Relaxed structures: TaW2SnSe3S5

Biaxial strain was applied to TaW2SnSe3S5 in the (0001) plane. Positive strain is tensile. Indices refer to the conventional cell of the ordered crystal (P3m1). The atoms and the rest of the lattice relaxed, so that the only stress is the imposed one.

TaW2SnSe3S5 (P3m1), +0.8% biaxial strain in the (0001) plane, relaxed in PBE+D3(BJ):
{"group": "P3m1", "cell": {"a": 3.341, "c": 24.84}, "sites": [["S", "1a", 0, 0, 0.3173], ["S", "1a", 0, 0, 0.6848], ["S", "1a", 0, 0, 0.8065], ["S", "1b", "1/3", "2/3", 0.0719], ["S", "1b", "1/3", "2/3", 0.434], ["Se", "1a", 0, 0, 0.1898], ["Se", "1b", "1/3", "2/3", 0.5651], ["Se", "1b", "1/3", "2/3", 0.9269], ["Sn", "1a", 0, 0, 0.0055], ["Ta", "1a", 0, 0, 0.4953], ["W", "1b", "1/3", "2/3", 0.2572], ["W", "1b", "1/3", "2/3", 0.7457]]}

TaW2SnSe3S5 (P3m1), +1.6% biaxial strain in the (0001) plane, relaxed in PBE+D3(BJ) (doubtful: the k-mesh, or the interpolation on it, may be too coarse):
{"group": "P3m1", "cell": {"a": 3.368, "c": 24.654}, "sites": [["S", "1a", 0, 0, 0.3162], ["S", "1a", 0, 0, 0.686], ["S", "1a", 0, 0, 0.8081], ["S", "1b", "1/3", "2/3", 0.0709], ["S", "1b", "1/3", "2/3", 0.434], ["Se", "1a", 0, 0, 0.1884], ["Se", "1b", "1/3", "2/3", 0.5653], ["Se", "1b", "1/3", "2/3", 0.9283], ["Sn", "1a", 0, 0, 0.0043], ["Ta", "1a", 0, 0, 0.4954], ["W", "1b", "1/3", "2/3", 0.256], ["W", "1b", "1/3", "2/3", 0.7471]]}

TaW2SnSe3S5 (P3m1), +2.4% biaxial strain in the (0001) plane, relaxed in PBE+D3(BJ) (doubtful: the k-mesh, or the interpolation on it, may be too coarse):
{"group": "P3m1", "cell": {"a": 3.394, "c": 24.554}, "sites": [["S", "1a", 0, 0, 0.3157], ["S", "1a", 0, 0, 0.6865], ["S", "1a", 0, 0, 0.8085], ["S", "1b", "1/3", "2/3", 0.0706], ["S", "1b", "1/3", "2/3", 0.4342], ["Se", "1a", 0, 0, 0.1881], ["Se", "1b", "1/3", "2/3", 0.5653], ["Se", "1b", "1/3", "2/3", 0.9285], ["Sn", "1a", 0, 0, 0.004], ["Ta", "1a", 0, 0, 0.4954], ["W", "1b", "1/3", "2/3", 0.2557], ["W", "1b", "1/3", "2/3", 0.7475]]}

TaW2SnSe3S5 (P3m1), +2.4% biaxial strain in the (0001) plane, other dimensions held, relaxed in PBE+D3(BJ) (doubtful: the k-mesh, or the interpolation on it, may be too coarse):
{"group": "P3m1", "cell": {"a": 3.394, "c": 24.952}, "sites": [["S", "1a", 0, 0, 0.3152], ["S", "1a", 0, 0, 0.687], ["S", "1a", 0, 0, 0.8072], ["S", "1b", "1/3", "2/3", 0.0698], ["S", "1b", "1/3", "2/3", 0.435], ["Se", "1a", 0, 0, 0.1894], ["Se", "1b", "1/3", "2/3", 0.5642], ["Se", "1b", "1/3", "2/3", 0.9296], ["Sn", "1a", 0, 0, 0.0042], ["Ta", "1a", 0, 0, 0.4953], ["W", "1b", "1/3", "2/3", 0.256], ["W", "1b", "1/3", "2/3", 0.7471]]}
